Crystal record: Sr3Si2Sb4 (C2/c)

This crystal was built from Sr3Si2As4 (C2/c) by replacing As by Sb.

Method
r2SCAN: meta-GGA DFT (our DFT code), gave the structure
PBE0@PBE: hybrid DFT (GPAW), at the r2SCAN geometry
PBEsol: plane-wave DFT (our DFT code), relaxed for itself
SevenNet-l3i5: machine-learned potential, relaxed for itself

Computing times, on virtual CPUs of a shared Intel Xeon (Granite Rapids) server
Method | k-points | One run
r2SCAN (our DFT code) | 3×3×4 | 95 s on 2 CPUs
r2SCAN (VASP) | 3×3×4 | not given
PBEsol (our DFT code) | 3×3×4 | 2 min on 1 CPU
LAK (VASP) | 3×3×4 | not given
PBE0@PBE (GPAW) | 2×2×2 | not given
SevenNet-l3i5 | n/a | under 1 s on 1 CPU
One run is the wall time to compute the 18-atom cell from scratch, at fixed geometry with those k-points, plus any analysis of its bands, orbitals and charges, which differs between methods.

The PBE0@PBE k-mesh misses a band edge, which was reached by a step of 0.19 eV along the r2SCAN bands.

Structure
Monoclinic, C2/c (No. 15), with a = 9.768 Å, b = 18.176 Å, c = 7.959 Å, β = 123.2°
Si 8f (0.355, 0.1779, 0.159)
Sb 8f (0.253, 0.3019, 0.221), 8f (0.258, 0.0636, 0.251)
Sr 4e (0, 0.0591, 3/4), 4e (0, 0.4322, 1/4), 4e (0, 0.1823, 1/4)

Sr has 6 Sb at 3.32 to 3.54 Å.

Properties
Band gap (eV): r2SCAN gives 0.77, PBE0@PBE gives 1.65, PBEsol gives 0.38
Formation energy (eV/atom): r2SCAN gives −0.754, PBEsol gives −0.613, SevenNet-l3i5 gives −0.591
Volume per atom (Å³): r2SCAN gives 32.86, PBEsol gives 31.57, SevenNet-l3i5 gives 32.72
Bulk modulus (GPa): PBEsol gives 36, SevenNet-l3i5 gives 30
Harmonic-mean hole mass (m_e): r2SCAN gives 0.33, PBEsol gives 0.28
Shear modulus (GPa): PBEsol gives 22, SevenNet-l3i5 gives 14
Debye temperature from elasticity (K): PBEsol gives 226, SevenNet-l3i5 gives 182
Highest TO phonon at Γ (cm⁻¹): r2SCAN gives 435, PBEsol gives 429, SevenNet-l3i5 gives 402

In r2SCAN the gap is nearly direct; the valence edge is mainly Sb p; the conduction edge is mainly Sr d, Si s and Sb p.

Stability
At 0 K, r2SCAN finds no imaginary vibration at the zone centre.